NaBiO2 (P21/m)

NaBiO2 was modelled from AgBiO2 (P4mm; itself made from SnO by substitution) by replacing Ag by Li, then replacing Li by Na, then relaxing it anew from a structure of space group P21/m.

How was it computed?
Structure relaxed by PBE in our DFT code. Also run on that structure: the hybrid HSE06@PBE (GPAW).

Computing times, on virtual CPUs of a shared Intel Xeon (Granite Rapids) server
Method | k-points | One run
PBE (our DFT code) | 4×7×4 | 43 s on 1 CPU
r2SCAN (VASP) | 4×7×4 | not given
HSE06@PBE (GPAW) | 2×4×2 | not given
One run is the wall time to compute the 8-atom cell from scratch, at fixed geometry with those k-points, plus any analysis of its bands, orbitals and charges, which differs between methods.

An atom moved by 1.1 Å as the cell relaxed, so its bonds may not be those that it was built with. The cell's proportions changed by 25% as it relaxed. Relaxed with PBE (Quantum ESPRESSO) in place of PBE (our DFT code), this cell has proportions that differ by 4%, so its geometry is uncertain. Spin-orbit coupling is left out of the properties listed below, though the crystal holds Bi.

Where are the atoms?
The crystal is monoclinic (P21/m). Its primitive cell in extended XYZ format, in Å:
8
Lattice="7.6519 0 -0.4013 0 3.4524 0 -3.6554 0 5.9925" pbc="T T T"
O -0.412 2.589 3.643
O 4.409 0.863 1.948
O 1.279 0.863 1.9
O 2.717 2.589 3.691
Na 5.032 2.589 3.71
Na -1.036 0.863 1.881
Bi 1.066 0.863 4.042
Bi 2.931 2.589 1.549

What does the calculation predict?
Property | PBE | HSE06@PBE
Band gap (eV) | 1.46 | 2.55
Formation energy (eV/atom) | −1.234 | n/a
Volume per atom (Å³) | 19.16 | n/a
Harmonic-mean electron mass (m_e) | 0.446 | n/a

In PBE the gap is indirect; the valence edge is mainly O p; the conduction edge is mainly Bi p and Na s. In Quantum ESPRESSO, PBE gives a volume per atom of 18.43 Å³. Local-orbital LDA in the program CP2K has no result, as its relaxation didn't settle in 14 steps.

What has been measured?
A sample of this composition has been made, with a cell that fits C2/c (Keller et al., 2008).

What is known of its stability?
At 0 K, PBE finds almost no stiffness against one strain. In PBE another structure, of space group C2/m, lies 10 meV/atom lower.